Computed properties of RbVP2O8 (C2/m)

This crystal was derived from RbTaP2O8 (C2/m) by replacing Ta by V.

Method
The geometry is from HSE06 (VASP, 520 eV cutoff) under symmetry constraints. Single-point runs followed with PBEsol+U (Quantum ESPRESSO; U = 3.75 eV on V 3d with atomic projectors). Values from r2SCAN (VASP) follow a separate relaxation.

Computing times, on virtual CPUs of a shared Intel Xeon server
Method | k-points | One run
HSE06 (VASP) | 3×3×2 | not given
r2SCAN (VASP) | 5×5×3 | not given
PBEsol+U (Quantum ESPRESSO) | 5×5×3 | 5.6 min on 2 CPUs
M11-L (VASP) | 5×5×3 | not given
r2SCAN0 (VASP) | 3×3×2 | not given
One run is the wall time to compute the 12-atom cell from scratch, at fixed geometry with those k-points, plus any analysis of its bands, orbitals and charges, which differs between methods. Semilocal runs correct the energies, forces and stresses of HSE06 (VASP) for a coarse k-mesh, and a single run's time leaves them out.

The formation energy's elemental references include orthorhombic P. The HSE06 k-mesh is coarse, which can put its gap about 0.05 eV off.

Structure
data_RbVP2O8
_symmetry_space_group_name_H-M 'C2/m'
_symmetry_Int_Tables_number 12
_cell_length_a 8.275
_cell_length_b 5.078
_cell_length_c 8.495
_cell_angle_alpha 90
_cell_angle_beta 93.76
_cell_angle_gamma 90
loop_
_atom_site_label
_atom_site_fract_x
_atom_site_fract_y
_atom_site_fract_z
O1 0.211 0 0.5676
O2 0.6829 0 0.1452
O3 0.0383 0.2565 0.3507
P1 0.64 0 0.3107
Rb1 0 0 0
V1 0 0 0.5

V has 6 O at 1.80 to 1.86 Å; P has 4 O at 1.47 to 1.56 Å.

Stability
At 0 K, PBEsol in the program VASP finds it unstable, with imaginary vibration at the zone centre (down to 43i cm⁻¹).

Properties
Band gap (eV): HSE06 gives 2.34, r2SCAN gives 1.29, PBEsol+U gives 1.30
Formation energy (eV/atom): HSE06 gives −2.360, r2SCAN gives −2.466
Volume per atom (Å³): HSE06 gives 14.84, r2SCAN gives 14.41

In HSE06 the gap is nearly direct; the conduction edge is mainly V d. r2SCAN0 typically makes a semiconductor's gap 0.7 eV too wide. The hybrid r2SCAN0 in the program VASP disagrees on the band gap, giving 3.28 eV.